Computed properties of HfSi4Ge2C7 (Cm)

HfSi4Ge2C7 was built from SnSi6C7 (Imm2; itself made from SiC by substitution) by replacing Sn by Hf, then replacing 33.3% of the Si by Ge in an ordered pattern.

The geometry is from r2SCAN (VASP, 520 eV cutoff) under symmetry constraints. Single-point runs followed with G0W0@r2SCAN (VASP).

Computing times, on virtual CPUs of a shared Intel Xeon server
Method | k-points | One run
r2SCAN (VASP) | 9×9×9 | 3.8 min on 12 CPUs
G0W0@r2SCAN (VASP) | 4×4×4 | 26 min on 16 CPUs
evGW@r2SCAN (VASP) | 3×3×3 | 19 min on 16 CPUs
One run is the wall time to compute the 14-atom cell from scratch, at fixed geometry with those k-points, plus any analysis of its bands, orbitals and charges, which differs between methods.

The G0W0@r2SCAN gap is rough, as its basis and k-mesh aren't fully converged. The formation energy's elemental references include diamond-cubic C.

Property | r2SCAN | G0W0@r2SCAN
Band gap (eV) | 1.47 | 1.81
Formation energy (eV/atom) | −0.087 | n/a
Volume per atom (Å³) | 11.51 | n/a
Harmonic-mean electron mass (m_e) | 0.434 | n/a

In r2SCAN the gap is direct; the valence edge is mainly C p. evGW@r2SCAN tends to overestimate gaps. The self-consistent evGW@r2SCAN in the program VASP gives a band gap of 1.91 eV. The tight-binding model GFN1-xTB disagrees on the harmonic-mean electron mass, giving 0.724 m_e.

At 0 K, the machine-learned potential PET-OMAD-S finds no imaginary vibration in a supercell of 56 atoms. Its r2SCAN energy of mixing from HfSi6C7 and HfGe6C7 in the Imm2 structure is +8 meV/atom.

data_HfSi4Ge2C7
_symmetry_space_group_name_H-M 'Cm'
_symmetry_Int_Tables_number 8
_cell_length_a 23.131
_cell_length_b 3.179
_cell_length_c 4.467
_cell_angle_alpha 90
_cell_angle_beta 101.07
_cell_angle_gamma 90
loop_
_atom_site_label
_atom_site_fract_x
_atom_site_fract_y
_atom_site_fract_z
C1 0.6462 0 0.6583
C2 0.0802 0 0.0634
C3 0.5033 0 0.5559
C4 0.9175 0 0.9241
C5 0.3513 0 0.335
C6 0.7831 0 0.7722
C7 0.2188 0 0.2055
Ge1 0.1481 0 0.3987
Si1 0.5774 0 0.8335
Ge2 0.4224 0 0.6741
Si2 0.8505 0 0.0937
Si3 0.2846 0 0.5283
Si4 0.7161 0 0.9622
Hf1 0.0005 0 0.2453